Relaxed structures: Tl2O

In Tl2O, one Tl atom in 16 (site 2 of 2) was replaced by Zn or Hg. All runs used one cell of 24 atoms, in which the atoms and the lattice relaxed.

Tl2O (R-3m), relaxed in r2SCAN+rVV10 (our DFT code):
{"group": "R-3m", "cell": {"a": 3.504, "c": 38.198}, "sites": [["O", "6c", 0, 0, 0.4165], ["Tl", "6c", 0, 0, 0.1226], ["Tl", "6c", 0, 0, 0.2898]]}

Tl2O (R-3m), relaxed in rVV10 (our DFT code):
{"group": "R-3m", "cell": {"a": 3.611, "c": 37.977}, "sites": [["O", "6c", 0, 0, 0.4167], ["Tl", "6c", 0, 0, 0.1233], ["Tl", "6c", 0, 0, 0.2901]]}

Tl2O (R-3m), relaxed in vdW-DF2 (VASP):
{"group": "R-3m", "cell": {"a": 3.752, "c": 40.411}, "sites": [["O", "6c", 0, 0, 0.4168], ["Tl", "6c", 0, 0, 0.1213], ["Tl", "6c", 0, 0, 0.2878]]}

Zn substituting for Tl (site 2 of 2) in Tl2O (R-3m), 1 in 16, relaxed in r2SCAN+rVV10 (our DFT code):
{"group": "R3m", "cell": {"a": 6.934, "c": 38.703}, "sites": [["O", "3a", 0, 0, 0.4173], ["O", "3a", 0, 0, 0.5826], ["O", "9b", 0.0017, 0.5008, 0.5839], ["O", "9b", 0.0221, 0.511, 0.4106], ["Tl", "3a", 0, 0, 0.1202], ["Tl", "3a", 0, 0, 0.2892], ["Tl", "3a", 0, 0, 0.878], ["Tl", "9b", 0.0009, 0.5005, 0.8776], ["Tl", "9b", 0.0015, 0.5007, 0.2901], ["Tl", "9b", 0.0101, 0.5051, 0.1236], ["Tl", "9b", 0.1705, 0.3411, 0.0406], ["Zn", "3a", 0, 0, 0.7334]]}

Zn substituting for Tl (site 2 of 2) in Tl2O (R-3m), 1 in 16, relaxed in rVV10 (our DFT code):
{"group": "R3m", "cell": {"a": 7.14, "c": 38.591}, "sites": [["O", "3a", 0, 0, 0.418], ["O", "3a", 0, 0, 0.5824], ["O", "9b", 0.1675, 0.335, 0.7493], ["O", "9b", 0.1791, 0.3583, 0.9229], ["Tl", "3a", 0, 0, 0.1223], ["Tl", "3a", 0, 0, 0.7103], ["Tl", "3a", 0, 0, 0.8796], ["Tl", "9b", 0.008, 0.504, 0.2931], ["Tl", "9b", 0.1676, 0.3352, 0.4562], ["Tl", "9b", 0.1679, 0.3358, 0.0428], ["Tl", "9b", 0.1717, 0.3433, 0.2092], ["Zn", "3a", 0, 0, 0.267]]}

Zn substituting for Tl (site 2 of 2) in Tl2O (R-3m), 1 in 16, relaxed in vdW-DF2 (VASP):
{"group": "R3m", "cell": {"a": 7.426, "c": 40.688}, "sites": [["O", "3a", 0, 0, 0.4174], ["O", "3a", 0, 0, 0.5822], ["O", "9b", 0.0013, 0.5006, 0.584], ["O", "9b", 0.0313, 0.5156, 0.4109], ["Tl", "3a", 0, 0, 0.1186], ["Tl", "3a", 0, 0, 0.288], ["Tl", "3a", 0, 0, 0.8793], ["Tl", "9b", 0.0015, 0.5008, 0.8789], ["Tl", "9b", 0.0017, 0.5008, 0.2885], ["Tl", "9b", 0.0121, 0.5061, 0.1224], ["Tl", "9b", 0.1705, 0.341, 0.0421], ["Zn", "3a", 0, 0, 0.7341]]}

Hg substituting for Tl (site 2 of 2) in Tl2O (R-3m), 1 in 16, relaxed in r2SCAN+rVV10 (our DFT code):
{"group": "R3m", "cell": {"a": 7.057, "c": 36.826}, "sites": [["Hg", "3a", 0, 0, 0.7021], ["O", "3a", 0, 0, 0.416], ["O", "3a", 0, 0, 0.5839], ["O", "9b", 0.1681, 0.3363, 0.9159], ["O", "9b", 0.1781, 0.3563, 0.7533], ["Tl", "3a", 0, 0, 0.1248], ["Tl", "3a", 0, 0, 0.2905], ["Tl", "3a", 0, 0, 0.876], ["Tl", "9b", 0.0034, 0.5017, 0.7101], ["Tl", "9b", 0.1669, 0.3337, 0.2092], ["Tl", "9b", 0.1671, 0.3342, 0.6241], ["Tl", "9b", 0.1677, 0.3355, 0.4562]]}

Hg substituting for Tl (site 2 of 2) in Tl2O (R-3m), 1 in 16, relaxed in rVV10 (our DFT code):
{"group": "R3m", "cell": {"a": 7.285, "c": 36.709}, "sites": [["Hg", "3a", 0, 0, 0.2987], ["O", "3a", 0, 0, 0.4164], ["O", "3a", 0, 0, 0.584], ["O", "9b", 0.0035, 0.5017, 0.4178], ["O", "9b", 0.0234, 0.5117, 0.5795], ["Tl", "3a", 0, 0, 0.1248], ["Tl", "3a", 0, 0, 0.7092], ["Tl", "3a", 0, 0, 0.8736], ["Tl", "9b", 0.0002, 0.5001, 0.1247], ["Tl", "9b", 0.0011, 0.5005, 0.7091], ["Tl", "9b", 0.0026, 0.5013, 0.8768], ["Tl", "9b", 0.169, 0.338, 0.6232]]}

Hg substituting for Tl (site 2 of 2) in Tl2O (R-3m), 1 in 16, relaxed in vdW-DF2 (VASP):
{"group": "R3m", "cell": {"a": 7.567, "c": 39.297}, "sites": [["Hg", "3a", 0, 0, 0.6995], ["O", "3a", 0, 0, 0.4174], ["O", "3a", 0, 0, 0.5835], ["O", "9b", 0.1687, 0.3373, 0.9148], ["O", "9b", 0.1817, 0.3634, 0.7551], ["Tl", "3a", 0, 0, 0.1251], ["Tl", "3a", 0, 0, 0.2877], ["Tl", "3a", 0, 0, 0.8766], ["Tl", "9b", 0.0004, 0.5002, 0.8768], ["Tl", "9b", 0.0047, 0.5024, 0.7137], ["Tl", "9b", 0.1677, 0.3353, 0.6209], ["Tl", "9b", 0.1688, 0.3376, 0.4553]]}
